Fe2CoPt (P4mm)

Fe2CoPt was built from Fe2CoNi (P4mm; itself made from CoFe by substitution) by replacing Ni by Pt.

Structure relaxed by PBEsol in the program VASP. Also run on that structure: revTPSS (VASP) and RPBE (Quantum ESPRESSO). Relaxed separately: the machine-learned potential MACE-MPA-0.

Computing times, on virtual CPUs of a shared server
Method | k-points | One run
PBEsol (VASP) | 11×11×2 | not given
RPBE (Quantum ESPRESSO) | 11×11×2 | 6 min on 12 CPUs
revTPSS (VASP) | 11×11×2 | not given
MACE-MPA-0 | n/a | under 1 s on 1 CPU
One run is the wall time to compute the 12-atom cell from scratch, at fixed geometry with those k-points, plus any analysis of its bands, orbitals and charges, which differs between methods.

The cell's proportions changed by 35% as it relaxed. The density of states is a broadened average over interpolated bands, and can be 20% or more from the value at the Fermi level itself. The spins were started parallel, and another order may lie lower.

The crystal is tetragonal (P4mm). Its primitive cell in extended XYZ format, in Å:
12
Lattice="1.908 0 1.908 1.908 0 -1.908 0 20.0487 0" pbc="T T T"
Fe 0 0.056 0
Fe 0 3.034 0
Fe 0 6.74 0
Fe 0 9.733 0
Fe 0 13.43 0
Fe 0 17.126 0
Co 1.908 1.491 0
Co 1.908 8.241 0
Co 1.908 18.672 0
Pt 1.908 4.887 0
Pt 1.908 11.579 0
Pt 1.908 15.279 0

Property | Method and value
Formation energy (eV/atom) | PBEsol gives −0.087, MACE-MPA-0 gives −0.101
Spin moment per atom (μB) | PBEsol gives 1.86, revTPSS gives 1.93, RPBE gives 1.90
Volume per atom (Å³) | PBEsol gives 12.16, MACE-MPA-0 gives 12.90
Bulk modulus (GPa) | MACE-MPA-0 gives 197
Density of states within 0.4 eV of E_F (states/eV per atom) | PBEsol gives 0.87, revTPSS gives 0.72, RPBE gives 0.78

It has no band gap in PBEsol, and the states at the Fermi level are mainly Fe d and Co d. The force field EAM has no result, as it relaxes the crystal to another structure.

At 0 K, MACE-MPA-0 finds no imaginary vibration in a supercell of 48 atoms.